Relaxed structures: MnPt3O6

In MnPt3O6, a fraction x of the Pt atoms was replaced by Pd. Every composition used one cell of 10 atoms with 3 of these sites, and the atoms and the lattice relaxed.

MnPt3O6 (Cmmm), spin-polarized, not the ground state, relaxed in HISS:
{"group": "Cmmm", "cell": {"a": 7.106, "b": 9.997, "c": 3.137}, "sites": [["Mn", "2a", 0, 0, 0], ["O", "4j", 0, 0.1575, 0.5], ["O", "8p", 0.2073, 0.3692, 0], ["Pt", "2b", 0, 0.5, 0], ["Pt", "4f", 0.25, 0.25, 0.5]]}

MnPdPt2O6 (Cmmm), spin-polarized, not the ground state, relaxed in PBEsol:
{"group": "Cmmm", "cell": {"a": 7.06, "b": 9.959, "c": 3.183}, "sites": [["Mn", "2a", 0, 0, 0], ["O", "4j", 0, 0.1485, 0.5], ["O", "8p", 0.2131, 0.3724, 0], ["Pd", "2b", 0, 0.5, 0], ["Pt", "4f", 0.25, 0.25, 0.5]]}

MnPdPt2O6 (Cmmm), spin-polarized, not the ground state, relaxed in r2SCAN+rVV10:
{"group": "Cmmm", "cell": {"a": 7.103, "b": 10.015, "c": 3.16}, "sites": [["Mn", "2a", 0, 0, 0], ["O", "4j", 0, 0.152, 0.5], ["O", "8p", 0.2117, 0.3721, 0], ["Pd", "2b", 0, 0.5, 0], ["Pt", "4f", 0.25, 0.25, 0.5]]}

MnPdPt2O6 (Cmmm), spin-polarized, not the ground state, relaxed in HISS:
{"group": "Cmmm", "cell": {"a": 7.085, "b": 10.016, "c": 3.125}, "sites": [["Mn", "2a", 0, 0, 0], ["O", "4j", 0, 0.1572, 0.5], ["O", "8p", 0.2062, 0.369, 0], ["Pd", "2b", 0, 0.5, 0], ["Pt", "4f", 0.25, 0.25, 0.5]]}

MnPdPt2O6 (Cmmm), spin-polarized, not the ground state, relaxed in HSE06:
{"group": "Cmmm", "cell": {"a": 7.112, "b": 10.028, "c": 3.146}, "sites": [["Mn", "2a", 0, 0, 0], ["O", "4j", 0, 0.1555, 0.5], ["O", "8p", 0.2082, 0.3702, 0], ["Pd", "2b", 0, 0.5, 0], ["Pt", "4f", 0.25, 0.25, 0.5]]}

MnPd2PtO6 (Cmmm), spin-polarized, relaxed in HISS:
{"group": "Cmmm", "cell": {"a": 7.098, "b": 9.94, "c": 3.089}, "sites": [["Mn", "2a", 0, 0, 0], ["O", "4j", 0, 0.1591, 0.5], ["O", "8p", 0.2066, 0.3703, 0], ["Pd", "4f", 0.25, 0.25, 0.5], ["Pt", "2b", 0, 0.5, 0]]}

MnPd2PtO6 (Cmmm), spin-polarized, relaxed in HSE06:
{"group": "Cmmm", "cell": {"a": 7.125, "b": 9.958, "c": 3.118}, "sites": [["Mn", "2a", 0, 0, 0], ["O", "4j", 0, 0.1564, 0.5], ["O", "8p", 0.2077, 0.3718, 0], ["Pd", "4f", 0.25, 0.25, 0.5], ["Pt", "2b", 0, 0.5, 0]]}

MnPd3O6 (Cmmm), spin-polarized, relaxed in PBEsol (doubtful: two programs disagree under PBEsol):
{"group": "Cmmm", "cell": {"a": 7.17, "b": 9.887, "c": 3.086}, "sites": [["Mn", "2a", 0, 0, 0], ["O", "4j", 0, 0.1337, 0.5], ["O", "8p", 0.2099, 0.375, 0], ["Pd", "2b", 0, 0.5, 0], ["Pd", "4f", 0.25, 0.25, 0.5]]}

MnPd3O6 (Cmmm), spin-polarized, relaxed in r2SCAN+rVV10:
{"group": "Cmmm", "cell": {"a": 7.138, "b": 9.9, "c": 3.121}, "sites": [["Mn", "2a", 0, 0, 0], ["O", "4j", 0, 0.1435, 0.5], ["O", "8p", 0.2095, 0.3738, 0], ["Pd", "2b", 0, 0.5, 0], ["Pd", "4f", 0.25, 0.25, 0.5]]}

MnPd3O6 (Cmmm), spin-polarized, relaxed in HISS:
{"group": "Cmmm", "cell": {"a": 7.08, "b": 9.958, "c": 3.071}, "sites": [["Mn", "2a", 0, 0, 0], ["O", "4j", 0, 0.1593, 0.5], ["O", "8p", 0.2059, 0.3699, 0], ["Pd", "2b", 0, 0.5, 0], ["Pd", "4f", 0.25, 0.25, 0.5]]}

MnPd3O6 (Cmmm), spin-polarized, relaxed in HSE06:
{"group": "Cmmm", "cell": {"a": 7.111, "b": 9.968, "c": 3.099}, "sites": [["Mn", "2a", 0, 0, 0], ["O", "4j", 0, 0.1568, 0.5], ["O", "8p", 0.2076, 0.3714, 0], ["Pd", "2b", 0, 0.5, 0], ["Pd", "4f", 0.25, 0.25, 0.5]]}
